Relaxed structures: Pd2GeSi

The amount of Sb in strained Pd2GeSi was varied, by putting it in place of one Ge atom in cells of 32 and 16 atoms. In each cell the atoms and the lattice normal to the strained plane relaxed.

Pd2GeSi (Pmn21), under -3% of biaxial strain in the (010) plane (on the ordered crystal's own axes), relaxed in PBEsol (VASP):
{"group": "Pmn2_1", "cell": {"a": 3.33, "b": 5.948, "c": 5.986}, "sites": [["Ge", "2a", 0, 0.4395, 0.0721], ["Pd", "2a", 0, 0.2417, 0.6909], ["Pd", "2a", 0, 0.7732, 0.8094], ["Si", "2a", 0, 0.9309, 0.4276]]}

Sb substituting for Ge in Pd2GeSi (Pmn21), under -3% of biaxial strain in the (010) plane (on the ordered crystal's own axes), 12.5% Sb, relaxed in PBEsol (VASP):
32
Lattice="-6.001 0 6.0564 -5.9718 0 -6.0281 0.0146 -6.6609 -6.0423" pbc="T T T"
Pd -7.128 -5.038 -7.499
Pd -4.849 -3.424 -7.317
Si -2.53 -6.656 -6.519
Si -8.52 -6.638 -6.357
Si -5.577 -5.002 -5.599
Si -5.528 -1.665 -5.633
Pd -7.808 -1.665 -4.781
Pd -4.123 -6.623 -4.655
Pd -1.837 -5.023 -4.657
Pd -7.823 -4.968 -4.643
Pd -10.109 -3.368 -4.64
Pd -4.128 -3.335 -4.556
Pd -10.115 -6.656 -4.542
Ge -6.379 -6.619 -3.363
Ge -0.393 -3.373 -3.377
Ge -6.418 -3.275 -3.368
Ge -6.418 -0.056 -3.368
Ge -3.427 -4.984 -2.659
Ge -3.411 -1.665 -2.651
Ge -9.413 -5.008 -2.645
Sb -9.441 -1.665 -2.64
Pd -7.143 -4.954 -1.457
Pd -1.1 -1.665 -1.512
Pd -4.845 -3.322 -1.377
Pd -4.845 -0.008 -1.377
Pd -4.864 -6.567 -1.275
Pd -7.126 -1.665 -1.346
Si -2.545 -3.336 -0.476
Si -8.534 -3.353 -0.315
Si -5.592 -4.989 0.443
Si -5.537 -1.665 0.442
Pd -7.822 -1.665 1.44

Sb substituting for Ge in Pd2GeSi (Pmn21), under -3% of biaxial strain in the (010) plane (on the ordered crystal's own axes), 25% Sb, relaxed in PBEsol (VASP):
16
Lattice="0 -6.6609 0 0.0164 -3.3305 -6.1387 5.9864 3.3305 -0.0161" pbc="T T T"
Si 0.427 -4.996 -5.803
Si 0.443 -8.326 -5.635
Pd 4.173 -1.665 -4.846
Pd 1.859 -6.577 -4.723
Pd 4.182 -4.996 -4.733
Pd 1.859 -3.415 -4.723
Ge 5.582 -3.284 -3.44
Ge 5.582 -0.046 -3.44
Ge 2.574 -4.996 -2.735
Sb 2.511 -1.665 -2.725
Pd 4.857 1.665 -1.544
Pd 4.829 -1.665 -1.421
Pd 1.123 -6.551 -1.322
Pd 1.123 -3.44 -1.322
Si 3.449 -3.351 -0.413
Si 3.449 0.02 -0.413
